Relaxed structures: MgZnO2

A uniaxial stress strained MgZnO2 along [001]. Positive strain is tensile. The atoms and the rest of the lattice relaxed, so that the only stress is the imposed one.

MgZnO2 (P4mm), relaxed in PBEsol (VASP):
{"group": "P4mm", "cell": {"a": 3.004, "c": 12.714}, "sites": [["Mg", "1a", 0, 0, 0.001], ["Mg", "1a", 0, 0, 0.3321], ["Mg", "1b", 0.5, 0.5, 0.5002], ["O", "1a", 0, 0, 0.1672], ["O", "1a", 0, 0, 0.4978], ["O", "1a", 0, 0, 0.8344], ["O", "1b", 0.5, 0.5, 0.0007], ["O", "1b", 0.5, 0.5, 0.3348], ["O", "1b", 0.5, 0.5, 0.665], ["Zn", "1a", 0, 0, 0.6662], ["Zn", "1b", 0.5, 0.5, 0.1678], ["Zn", "1b", 0.5, 0.5, 0.8327]]}

MgZnO2 (P4mm), -1.5% uniaxial strain along [001], relaxed in PBEsol (VASP):
{"group": "P4mm", "cell": {"a": 3.018, "c": 12.523}, "sites": [["Mg", "1a", 0, 0, 0.0008], ["Mg", "1a", 0, 0, 0.332], ["Mg", "1b", 0.5, 0.5, 0.5005], ["O", "1a", 0, 0, 0.167], ["O", "1a", 0, 0, 0.498], ["O", "1a", 0, 0, 0.8343], ["O", "1b", 0.5, 0.5, 0.0005], ["O", "1b", 0.5, 0.5, 0.3348], ["O", "1b", 0.5, 0.5, 0.6653], ["Zn", "1a", 0, 0, 0.6665], ["Zn", "1b", 0.5, 0.5, 0.1677], ["Zn", "1b", 0.5, 0.5, 0.8326]]}

MgZnO2 (P4mm), -0.75% uniaxial strain along [001], relaxed in PBEsol (VASP):
{"group": "P4mm", "cell": {"a": 3.011, "c": 12.618}, "sites": [["Mg", "1a", 0, 0, 0.0009], ["Mg", "1a", 0, 0, 0.332], ["Mg", "1b", 0.5, 0.5, 0.5004], ["O", "1a", 0, 0, 0.1671], ["O", "1a", 0, 0, 0.4979], ["O", "1a", 0, 0, 0.8344], ["O", "1b", 0.5, 0.5, 0.0006], ["O", "1b", 0.5, 0.5, 0.3348], ["O", "1b", 0.5, 0.5, 0.6652], ["Zn", "1a", 0, 0, 0.6663], ["Zn", "1b", 0.5, 0.5, 0.1677], ["Zn", "1b", 0.5, 0.5, 0.8327]]}

MgZnO2 (P4mm), +0.75% uniaxial strain along [001], relaxed in PBEsol (VASP):
{"group": "P4mm", "cell": {"a": 2.997, "c": 12.809}, "sites": [["Mg", "1a", 0, 0, 0.0011], ["Mg", "1a", 0, 0, 0.3321], ["Mg", "1b", 0.5, 0.5, 0.5001], ["O", "1a", 0, 0, 0.1673], ["O", "1a", 0, 0, 0.4977], ["O", "1a", 0, 0, 0.8345], ["O", "1b", 0.5, 0.5, 0.0008], ["O", "1b", 0.5, 0.5, 0.3348], ["O", "1b", 0.5, 0.5, 0.6649], ["Zn", "1a", 0, 0, 0.6661], ["Zn", "1b", 0.5, 0.5, 0.1678], ["Zn", "1b", 0.5, 0.5, 0.8328]]}

MgZnO2 (P4mm), +1.5% uniaxial strain along [001], relaxed in PBEsol (VASP):
{"group": "P4mm", "cell": {"a": 2.99, "c": 12.905}, "sites": [["Mg", "1a", 0, 0, 0.0012], ["Mg", "1a", 0, 0, 0.3322], ["Mg", "1b", 0.5, 0.5, 0.4999], ["O", "1a", 0, 0, 0.1674], ["O", "1a", 0, 0, 0.4976], ["O", "1a", 0, 0, 0.8346], ["O", "1b", 0.5, 0.5, 0.0009], ["O", "1b", 0.5, 0.5, 0.3348], ["O", "1b", 0.5, 0.5, 0.6647], ["Zn", "1a", 0, 0, 0.6659], ["Zn", "1b", 0.5, 0.5, 0.1679], ["Zn", "1b", 0.5, 0.5, 0.8329]]}

MgZnO2 (P4mm), +1.5% uniaxial strain along [001], other dimensions held, relaxed in PBEsol (VASP):
{"group": "P4mm", "cell": {"a": 3.004, "c": 12.905}, "sites": [["Mg", "1a", 0, 0, 0.0011], ["Mg", "1a", 0, 0, 0.3321], ["Mg", "1b", 0.5, 0.5, 0.5], ["O", "1a", 0, 0, 0.1673], ["O", "1a", 0, 0, 0.4977], ["O", "1a", 0, 0, 0.8345], ["O", "1b", 0.5, 0.5, 0.0008], ["O", "1b", 0.5, 0.5, 0.3348], ["O", "1b", 0.5, 0.5, 0.6649], ["Zn", "1a", 0, 0, 0.6661], ["Zn", "1b", 0.5, 0.5, 0.1678], ["Zn", "1b", 0.5, 0.5, 0.8328]]}
